Relaxed structures: K2HfTaO6

The Hf and Ta atoms of K2HfTaO6 were arranged in different patterns on the sites that they share. All patterns used one cell of 20 atoms with 4 of these sites, and the atoms and the lattice relaxed.

K2HfTaO6 (I4/mmm), relaxed in r2SCAN (VASP):
{"group": "I4/mmm", "cell": {"a": 5.75, "c": 8.13}, "sites": [["Hf", "2a", 0, 0, 0], ["K", "4d", 0, 0.5, 0.25], ["O", "4e", 0, 0, 0.2551], ["O", "8h", 0.2449, 0.2449, 0.5], ["Ta", "2b", 0, 0, 0.5]]}

K2HfTaO6 (I4/mmm), relaxed in PBEsol (VASP):
{"group": "I4/mmm", "cell": {"a": 5.741, "c": 8.117}, "sites": [["Hf", "2a", 0, 0, 0], ["K", "4d", 0, 0.5, 0.25], ["O", "4e", 0, 0, 0.255], ["O", "8h", 0.245, 0.245, 0.5], ["Ta", "2b", 0, 0, 0.5]]}

K2HfTaO6 (P4/mmm), P4/mmm order with 67% unlike pairs, relaxed in r2SCAN (VASP):
{"group": "P4/mmm", "cell": {"a": 5.752, "c": 4.065}, "sites": [["Hf", "1b", 0, 0, 0.5], ["K", "2f", 0, 0.5, 0], ["O", "1a", 0, 0, 0], ["O", "1c", 0.5, 0.5, 0], ["O", "4k", 0.2567, 0.2567, 0.5], ["Ta", "1d", 0.5, 0.5, 0.5]]}

K2HfTaO6 (P4/mmm), P4/mmm order with 67% unlike pairs, relaxed in PBEsol (VASP):
{"group": "P4/mmm", "cell": {"a": 5.744, "c": 4.059}, "sites": [["Hf", "1b", 0, 0, 0.5], ["K", "2f", 0, 0.5, 0], ["O", "1a", 0, 0, 0], ["O", "1c", 0.5, 0.5, 0], ["O", "4k", 0.2566, 0.2566, 0.5], ["Ta", "1d", 0.5, 0.5, 0.5]]}

K2HfTaO6 (P4/mmm), P4/mmm order with 33% unlike pairs, relaxed in r2SCAN (VASP):
{"group": "P4/mmm", "cell": {"a": 4.065, "c": 8.143}, "sites": [["Hf", "1a", 0, 0, 0], ["K", "2h", 0.5, 0.5, 0.2493], ["O", "2e", 0, 0.5, 0.5], ["O", "2f", 0, 0.5, 0], ["O", "2g", 0, 0, 0.2592], ["Ta", "1b", 0, 0, 0.5]]}

K2HfTaO6 (P4/mmm), P4/mmm order with 33% unlike pairs, relaxed in PBEsol (VASP):
{"group": "P4/mmm", "cell": {"a": 4.058, "c": 8.131}, "sites": [["Hf", "1a", 0, 0, 0], ["K", "2h", 0.5, 0.5, 0.2491], ["O", "2e", 0, 0.5, 0.5], ["O", "2f", 0, 0.5, 0], ["O", "2g", 0, 0, 0.259], ["Ta", "1b", 0, 0, 0.5]]}
